Relaxed structures: Sr5Sn2

Films of Sr5Sn2 with (001) faces were cut to different thicknesses. Each has the bulk's composition, and bare surfaces. The in-plane lattice was held at the bulk's, and all atoms relaxed.

Sr5Sn2 (C2/c), relaxed in PBEsol (GPAW):
{"group": "C2/c", "cell": {"a": 17.985, "b": 7.534, "c": 8.446, "beta": 95.83}, "sites": [["Sn", "8f", 0.107, 0.2218, 0.562], ["Sr", "4e", 0, 0.0652, 0.25], ["Sr", "8f", 0.089, 0.3637, 0.9313], ["Sr", "8f", 0.2241, 0.055, 0.3109]]}

The (001) surface of Sr5Sn2 (C2/c), 4.2 Å film, relaxed in r2SCAN (VASP):
7
Lattice="7.7148 0 0 -3.8574 9.0828 0 0 0 16.1597" pbc="T T F"
Sr 1.322 8.173 6.271
Sr 3.311 2.933 7.645
Sn 6.479 1.766 7.729
Sr -2.891 8.433 8.08
Sn 2.621 6.017 8.43
Sr -0.546 4.849 8.515
Sr 1.322 8.692 9.889

The (001) surface of Sr5Sn2 (C2/c), 4.2 Å film, relaxed in PBEsol (GPAW):
7
Lattice="7.5323 0 0 -3.7661 8.9928 0 0 0 16.1597" pbc="T T F"
Sr 1.301 8.085 6.283
Sn 6.35 1.75 7.727
Sr 3.176 2.875 7.651
Sr -2.78 8.349 8.08
Sn 2.584 5.955 8.433
Sr -0.59 4.83 8.509
Sr 1.301 8.613 9.876

The (001) surface of Sr5Sn2 (C2/c), 8.4 Å film, relaxed in r2SCAN (VASP):
14
Lattice="7.7148 0 0 -3.8574 9.0828 0 0 0 20.3641" pbc="T T F"
Sr 0.686 7.694 6.653
Sn 5.86 1.731 6.972
Sr 4.525 4.698 7.185
Sr -3.343 8.707 8.086
Sr 0.537 3.381 8.692
Sn 2.318 6.279 9.282
Sr 4.888 0.804 9.916
Sr -1.03 6.545 10.448
Sn 1.539 1.07 11.082
Sr 3.32 3.968 11.673
Sr 3.343 7.724 12.278
Sr -0.668 2.651 13.179
Sn -2.002 5.618 13.392
Sr -0.686 8.738 13.711

The (001) surface of Sr5Sn2 (C2/c), 8.4 Å film, relaxed in PBEsol (GPAW):
14
Lattice="7.5323 0 0 -3.7661 8.9928 0 0 0 20.3641" pbc="T T F"
Sr 0.721 7.535 6.69
Sn 5.713 1.665 6.953
Sr 4.4 4.619 7.25
Sr -3.196 8.636 8.039
Sr 0.489 3.367 8.716
Sn 2.308 6.238 9.329
Sr 4.817 0.778 9.898
Sr -1.051 6.498 10.466
Sn 1.458 1.038 11.035
Sr 3.277 3.909 11.648
Sr 3.196 7.632 12.325
Sr -0.633 2.657 13.114
Sn -1.947 5.611 13.411
Sr -0.721 8.734 13.674

The (001) surface of Sr5Sn2 (C2/c), 12.6 Å film, relaxed in r2SCAN (VASP):
21
Lattice="7.7148 0 0 -3.8574 9.0828 0 0 0 24.5685" pbc="T T F"
Sr 0.73 7.617 6.605
Sn 5.941 1.648 6.735
Sr 4.517 4.57 7.377
Sr -3.298 8.678 7.971
Sr 0.443 3.427 8.641
Sn 2.268 6.363 9.404
Sr 4.878 0.897 9.665
Sr -1.044 6.638 10.618
Sn 1.71 1.066 10.83
Sr 3.414 4.048 11.648
Sr 3.358 7.999 12.284
Sr -0.444 2.867 12.92
Sn -2.147 5.849 13.739
Sr 2.814 0.277 13.951
Sr 1.021 6.018 14.903
Sn 6.125 0.553 15.164
Sr 4.301 3.489 15.928
Sr 4.416 7.32 16.597
Sr 0.66 2.345 17.192
Sn 2.084 5.267 17.833
Sr 0.73 8.381 17.964

The (001) surface of Sr5Sn2 (C2/c), 12.6 Å film, relaxed in PBEsol (GPAW):
21
Lattice="7.5323 0 0 -3.7661 8.9928 0 0 0 24.5685" pbc="T T F"
Sr 0.733 7.513 6.678
Sn 5.781 1.636 6.779
Sr 4.389 4.541 7.439
Sr -3.181 8.615 7.98
Sr 0.449 3.404 8.672
Sn 2.239 6.311 9.437
Sr 4.791 0.898 9.71
Sr -1.035 6.579 10.642
Sn 1.635 1.052 10.838
Sr 3.318 4.001 11.668
Sr 3.232 7.92 12.284
Sr -0.448 2.845 12.9
Sn -2.131 5.795 13.731
Sr 2.732 0.268 13.927
Sr 1.025 5.949 14.859
Sn 6.006 0.536 15.131
Sr 4.215 3.443 15.897
Sr 4.351 7.224 16.589
Sr 0.623 2.306 17.129
Sn 2.015 5.211 17.79
Sr 0.733 8.326 17.891
